Relaxed structures: PbI2

In PbI2, every I atom was replaced by Cl or Br. Each began in the structure of PbI2, and the atoms and the lattice relaxed within its symmetry.

PbI2 (P3m1), relaxed in LDA (VASP):
{"group": "P3m1", "cell": {"a": 4.47, "c": 20.442}, "sites": [["I", "1a", 0, 0, 0.091], ["I", "1a", 0, 0, 0.7586], ["I", "1b", "1/3", "2/3", 0.4248], ["I", "1c", "2/3", "1/3", 0.2419], ["I", "1c", "2/3", "1/3", 0.5757], ["I", "1c", "2/3", "1/3", 0.908], ["Pb", "1a", 0, 0, 0.3333], ["Pb", "1b", "1/3", "2/3", 0.6671], ["Pb", "1b", "1/3", "2/3", 0.9995]]}

PbCl2 (P3m1), unstable to distortion according to a learned potential, relaxed in r2SCAN+rVV10 (our DFT code):
{"group": "P3m1", "cell": {"a": 4.385, "c": 16.374}, "sites": [["Cl", "1a", 0, 0, 0.0908], ["Cl", "1a", 0, 0, 0.7522], ["Cl", "1b", "1/3", "2/3", 0.4213], ["Cl", "1c", "2/3", "1/3", 0.246], ["Cl", "1c", "2/3", "1/3", 0.5765], ["Cl", "1c", "2/3", "1/3", 0.9146], ["Pb", "1a", 0, 0, 0.3329], ["Pb", "1b", "1/3", "2/3", 0.0024], ["Pb", "1b", "1/3", "2/3", 0.6633]]}

PbCl2 (P3m1), unstable to distortion according to a learned potential, relaxed in rVV10 (our DFT code):
{"group": "P3m1", "cell": {"a": 4.431, "c": 16.171}, "sites": [["Cl", "1a", 0, 0, 0.0924], ["Cl", "1a", 0, 0, 0.7557], ["Cl", "1b", "1/3", "2/3", 0.4237], ["Cl", "1c", "2/3", "1/3", 0.2436], ["Cl", "1c", "2/3", "1/3", 0.575], ["Cl", "1c", "2/3", "1/3", 0.9112], ["Pb", "1a", 0, 0, 0.3328], ["Pb", "1b", "1/3", "2/3", 0.0015], ["Pb", "1b", "1/3", "2/3", 0.6642]]}

PbCl2 (P3m1), unstable to distortion according to a learned potential, relaxed in LDA (VASP):
{"group": "P3m1", "cell": {"a": 4.31, "c": 15.813}, "sites": [["Cl", "1a", 0, 0, 0.0935], ["Cl", "1a", 0, 0, 0.7547], ["Cl", "1b", "1/3", "2/3", 0.4239], ["Cl", "1c", "2/3", "1/3", 0.2436], ["Cl", "1c", "2/3", "1/3", 0.574], ["Cl", "1c", "2/3", "1/3", 0.9121], ["Pb", "1a", 0, 0, 0.3327], ["Pb", "1b", "1/3", "2/3", 0.0024], ["Pb", "1b", "1/3", "2/3", 0.6631]]}

PbBr2 (P3m1), relaxed in r2SCAN+rVV10 (our DFT code):
{"group": "P3m1", "cell": {"a": 4.409, "c": 18.779}, "sites": [["Br", "1a", 0, 0, 0.0891], ["Br", "1a", 0, 0, 0.7551], ["Br", "1b", "1/3", "2/3", 0.422], ["Br", "1c", "2/3", "1/3", 0.2448], ["Br", "1c", "2/3", "1/3", 0.5778], ["Br", "1c", "2/3", "1/3", 0.9115], ["Pb", "1a", 0, 0, 0.3333], ["Pb", "1b", "1/3", "2/3", 0.0003], ["Pb", "1b", "1/3", "2/3", 0.6662]]}

PbBr2 (P3m1), relaxed in rVV10 (our DFT code):
{"group": "P3m1", "cell": {"a": 4.456, "c": 18.563}, "sites": [["Br", "1a", 0, 0, 0.0914], ["Br", "1a", 0, 0, 0.7585], ["Br", "1b", "1/3", "2/3", 0.4249], ["Br", "1c", "2/3", "1/3", 0.2419], ["Br", "1c", "2/3", "1/3", 0.5754], ["Br", "1c", "2/3", "1/3", 0.9082], ["Pb", "1a", 0, 0, 0.3333], ["Pb", "1b", "1/3", "2/3", 0.6667], ["Pb", "1b", "1/3", "2/3", 0.9998]]}

PbBr2 (P3m1), relaxed in LDA (VASP):
{"group": "P3m1", "cell": {"a": 4.325, "c": 18.173}, "sites": [["Br", "1a", 0, 0, 0.0914], ["Br", "1a", 0, 0, 0.7581], ["Br", "1b", "1/3", "2/3", 0.4247], ["Br", "1c", "2/3", "1/3", 0.2421], ["Br", "1c", "2/3", "1/3", 0.5754], ["Br", "1c", "2/3", "1/3", 0.9085], ["Pb", "1a", 0, 0, 0.3333], ["Pb", "1b", "1/3", "2/3", 0.6665], ["Pb", "1b", "1/3", "2/3", 0]]}
